Relaxed structures: HfZnIn2

In HfZnIn2, a fraction x of the Hf atoms was replaced by La. Every composition used one cell of 12 atoms with 3 of these sites, and the atoms and the lattice relaxed.

HfZnIn2 (C2/m), relaxed in r2SCAN (our DFT code):
{"group": "C2/m", "cell": {"a": 6.087, "b": 6.064, "c": 4.27, "beta": 90.34}, "sites": [["Hf", "2a", 0, 0, 0], ["In", "4f", 0.25, 0.25, 0.5], ["Zn", "2b", 0, 0.5, 0]]}

HfZnIn2 (C2/m), relaxed in PBEsol (our DFT code):
{"group": "C2/m", "cell": {"a": 6.044, "b": 6.019, "c": 4.242, "beta": 90.39}, "sites": [["Hf", "2a", 0, 0, 0], ["In", "4f", 0.25, 0.25, 0.5], ["Zn", "2b", 0, 0.5, 0]]}

HfZnIn2 (C2/m), relaxed in rev-vdW-DF2 (VASP):
{"group": "C2/m", "cell": {"a": 6.103, "b": 6.069, "c": 4.28, "beta": 90.51}, "sites": [["Hf", "2a", 0, 0, 0], ["In", "4f", 0.25, 0.25, 0.5], ["Zn", "2b", 0, 0.5, 0]]}

HfZnIn2 (C2/m), relaxed in SOGGA (VASP):
{"group": "C2/m", "cell": {"a": 6.019, "b": 5.997, "c": 4.227, "beta": 90.35}, "sites": [["Hf", "2a", 0, 0, 0], ["In", "4f", 0.25, 0.25, 0.5], ["Zn", "2b", 0, 0.5, 0]]}

HfZnIn2 (C2/m), relaxed in r2SCAN+D3(BJ)-ATM+SOC (our DFT code):
{"group": "C2/m", "cell": {"a": 6.059, "b": 6.037, "c": 4.252, "beta": 90.32}, "sites": [["Hf", "2a", 0, 0, 0], ["In", "4f", 0.25, 0.25, 0.5], ["Zn", "2b", 0, 0.5, 0]]}

HfZnIn2 (C2/m), relaxed in HSE06 (our DFT code):
{"group": "C2/m", "cell": {"a": 6.113, "b": 6.091, "c": 4.282, "beta": 90.34}, "sites": [["Hf", "2a", 0, 0, 0], ["In", "4f", 0.25, 0.25, 0.5], ["Zn", "2b", 0, 0.5, 0]]}

LaHf2Zn3In6 (C2/m), relaxed in PBEsol (our DFT code):
{"group": "C2/m", "cell": {"a": 10.743, "b": 6.179, "c": 7.521, "beta": 90.08}, "sites": [["Hf", "4i", 0.1631, 0.5, 0.317], ["In", "4e", 0.25, 0.25, 0], ["In", "8j", 0.0889, 0.255, 0.6545], ["La", "2a", 0, 0, 0], ["Zn", "2b", 0, 0.5, 0], ["Zn", "4i", 0.1715, 0, 0.3462]]}

LaHf2Zn3In6 (C2/m), relaxed in rev-vdW-DF2 (VASP):
{"group": "C2/m", "cell": {"a": 10.855, "b": 6.238, "c": 7.596, "beta": 90.03}, "sites": [["Hf", "4i", 0.1626, 0.5, 0.6846], ["In", "4e", 0.25, 0.25, 0], ["In", "8j", 0.0894, 0.2552, 0.3464], ["La", "2a", 0, 0, 0], ["Zn", "2b", 0, 0.5, 0], ["Zn", "4i", 0.1715, 0, 0.6542]]}

LaHf2Zn3In6 (C2/m), relaxed in SOGGA (VASP):
{"group": "C2/m", "cell": {"a": 10.692, "b": 6.153, "c": 7.492, "beta": 90.09}, "sites": [["Hf", "4i", 0.1634, 0.5, 0.318], ["In", "4e", 0.25, 0.25, 0], ["In", "8j", 0.0887, 0.2548, 0.655], ["La", "2a", 0, 0, 0], ["Zn", "2b", 0, 0.5, 0], ["Zn", "4i", 0.1712, 0, 0.3459]]}

LaHf2Zn3In6 (C2/m), relaxed in r2SCAN+D3(BJ)-ATM+SOC (our DFT code):
{"group": "C2/m", "cell": {"a": 10.794, "b": 6.208, "c": 7.544, "beta": 90.12}, "sites": [["Hf", "4i", 0.1631, 0.5, 0.3164], ["In", "4e", 0.25, 0.25, 0], ["In", "8j", 0.0891, 0.2554, 0.6538], ["La", "2a", 0, 0, 0], ["Zn", "2b", 0, 0.5, 0], ["Zn", "4i", 0.1724, 0, 0.3475]]}

LaHf2Zn3In6 (C2/m), relaxed in HSE06 (our DFT code):
{"group": "C2/m", "cell": {"a": 10.868, "b": 6.261, "c": 7.604, "beta": 90.11}, "sites": [["Hf", "4i", 0.1635, 0.5, 0.6831], ["In", "4e", 0.25, 0.25, 0], ["In", "8j", 0.0886, 0.2555, 0.3458], ["La", "2a", 0, 0, 0], ["Zn", "2b", 0, 0.5, 0], ["Zn", "4i", 0.1716, 0, 0.6538]]}

La2HfZn3In6 (C2/m), relaxed in PBEsol (our DFT code):
{"group": "C2/m", "cell": {"a": 11.088, "b": 6.313, "c": 7.728, "beta": 90.78}, "sites": [["Hf", "2b", 0, 0.5, 0], ["In", "4e", 0.25, 0.25, 0], ["In", "8j", 0.0773, 0.2533, 0.6819], ["La", "4i", 0.1705, 0, 0.3473], ["Zn", "2a", 0, 0, 0], ["Zn", "4i", 0.1619, 0.5, 0.3071]]}

La2HfZn3In6 (C2/m), relaxed in SOGGA (VASP):
{"group": "C2/m", "cell": {"a": 11.028, "b": 6.284, "c": 7.69, "beta": 90.75}, "sites": [["Hf", "2b", 0, 0.5, 0], ["In", "4e", 0.25, 0.25, 0], ["In", "8j", 0.0776, 0.2534, 0.6809], ["La", "4i", 0.1702, 0, 0.3462], ["Zn", "2a", 0, 0, 0], ["Zn", "4i", 0.162, 0.5, 0.3094]]}

LaZnIn2 (C2/m), relaxed in r2SCAN (our DFT code):
{"group": "C2/m", "cell": {"a": 6.541, "b": 6.556, "c": 4.716, "beta": 90.15}, "sites": [["In", "4f", 0.25, 0.25, 0.5], ["La", "2a", 0, 0, 0], ["Zn", "2b", 0, 0.5, 0]]}

LaZnIn2 (C2/m), relaxed in PBEsol (our DFT code):
{"group": "C2/m", "cell": {"a": 6.459, "b": 6.474, "c": 4.657, "beta": 90.12}, "sites": [["In", "4f", 0.25, 0.25, 0.5], ["La", "2a", 0, 0, 0], ["Zn", "2b", 0, 0.5, 0]]}

LaZnIn2 (C2/m), relaxed in SOGGA (VASP):
{"group": "C2/m", "cell": {"a": 6.425, "b": 6.437, "c": 4.635, "beta": 90.12}, "sites": [["In", "4f", 0.25, 0.25, 0.5], ["La", "2a", 0, 0, 0], ["Zn", "2b", 0, 0.5, 0]]}

LaZnIn2 (C2/m), relaxed in r2SCAN+D3(BJ)-ATM+SOC (our DFT code):
{"group": "C2/m", "cell": {"a": 6.506, "b": 6.521, "c": 4.693, "beta": 90.14}, "sites": [["In", "4f", 0.25, 0.25, 0.5], ["La", "2a", 0, 0, 0], ["Zn", "2b", 0, 0.5, 0]]}
